Orthorhombic SrSn2Te3 from first principles

The starting structure is a calculated one from the Alexandria database (agm005644678).

How was it computed?
Structure relaxed by HSE06 in the program VASP. Also run on that structure: LAK (VASP). Relaxed separately: r2SCAN (VASP) and the machine-learned potential PET-OMat-S.

Computing times, on virtual CPUs of a shared Intel Xeon server
Method | k-points | One run
HSE06 (VASP) | 3×3×3 | not given
r2SCAN (VASP) | 6×6×6 | not given
LAK (VASP) | 6×6×6 | not given
TASK (GPAW) | 6×6×6 | 9.5 min on 2 CPUs
RS-DDH (VASP) | 4×4×4 | not given
PET-OMat-S | n/a | under 1 s on 1 CPU
One run is the wall time to compute the 6-atom cell from scratch, at fixed geometry with those k-points, plus any analysis of its bands, orbitals and charges, which differs between methods. One run of RS-DDH (VASP) leaves out the run for its permittivity. Semilocal runs correct the energies, forces and stresses of HSE06 (VASP) for a coarse k-mesh, and a single run's time leaves them out.

Spin-orbit coupling is left out of the properties listed below, though the crystal holds Te. The HSE06 k-mesh is coarse, which can put its gap about 0.1 eV off.

What does the calculation predict?
Property | Method and value
Band gap (eV) | HSE06 gives 1.00, r2SCAN gives 0.83, LAK gives 0.77
Formation energy (eV/atom) | HSE06 gives −0.799, r2SCAN gives −0.820, PET-OMat-S gives −0.756
Volume per atom (Å³) | HSE06 gives 34.16, r2SCAN gives 34.45, PET-OMat-S gives 34.94
Harmonic-mean electron mass (m_e) | r2SCAN gives 0.133
Harmonic-mean hole mass (m_e) | r2SCAN gives 0.14
Highest TO phonon at Γ (cm⁻¹) | PET-OMat-S gives 142

In HSE06 the gap is indirect.

What is known of its stability?
At 0 K, PBEsol in the program VASP finds it unstable, with imaginary vibration in a supercell of 24 atoms (down to 28i cm⁻¹).

Where are the atoms?
data_SrSn2Te3
_symmetry_space_group_name_H-M 'Immm'
_symmetry_Int_Tables_number 71
_cell_length_a 4.583
_cell_length_b 6.466
_cell_length_c 13.835
_cell_angle_alpha 90
_cell_angle_beta 90
_cell_angle_gamma 90
loop_
_atom_site_label
_atom_site_fract_x
_atom_site_fract_y
_atom_site_fract_z
Sr1 0 0 0
Sn1 0 0 0.3345
Te1 0 0.5 0
Te2 0.5 0 0.1745

Sr has 6 Te at 3.23 to 3.33 Å; Sn has 6 Te at 3.19 to 3.24 Å.